Relaxed structures: Ti2SiGe

Films of Ti2SiGe with (11-20) faces were cut to different thicknesses. Each has the bulk's composition, and bare surfaces. The in-plane lattice was held at the bulk's, and all atoms relaxed.

The (11-20) surface of Ti2SiGe (P-6m2), 3.5 Å film, relaxed in PBEsol (GPAW):
8
Lattice="6.0182 0 0 0 6.4768 0 0 0 14.7383" pbc="T T F"
Ge 0.375 0 6.352
Si 2.668 3.238 6.489
Ti 4.497 1.609 6.805
Ti 4.497 4.868 6.805
Ti 1.488 1.609 7.933
Ti 1.488 4.868 7.933
Si 5.677 3.238 8.249
Ge 3.384 0 8.387

The (11-20) surface of Ti2SiGe (P-6m2), 5.2 Å film, relaxed in PBEsol (GPAW):
12
Lattice="6.0182 0 0 0 6.4768 0 0 0 16.4765" pbc="T T F"
Ge 0.535 0 6.269
Ti 4.554 1.477 6.647
Ti 4.554 5 6.647
Si 2.762 3.238 6.959
Ge 3.322 0 8.238
Ti 1.294 1.594 8.238
Si 5.391 3.238 8.238
Ti 1.294 4.883 8.238
Si 2.762 3.238 9.518
Ti 4.554 1.477 9.829
Ti 4.554 5 9.829
Ge 0.535 0 10.208

The (11-20) surface of Ti2SiGe (P-6m2), 7.0 Å film, relaxed in PBEsol (GPAW):
16
Lattice="6.0182 0 0 0 6.4768 0 0 0 18.2148" pbc="T T F"
Ge 0.64 0 6.471
Ti 4.628 1.445 6.644
Ti 4.628 5.032 6.644
Si 3.097 3.238 7.724
Ge 3.15 0 8.007
Si 5.459 3.238 8.095
Ti 1.235 1.62 8.473
Ti 1.235 4.856 8.473
Ti 4.244 1.62 9.742
Ti 4.244 4.856 9.742
Si 2.449 3.238 10.119
Ge 0.141 0 10.208
Si 0.088 3.238 10.491
Ti 1.619 1.445 11.57
Ti 1.619 5.032 11.57
Ge 3.649 0 11.743
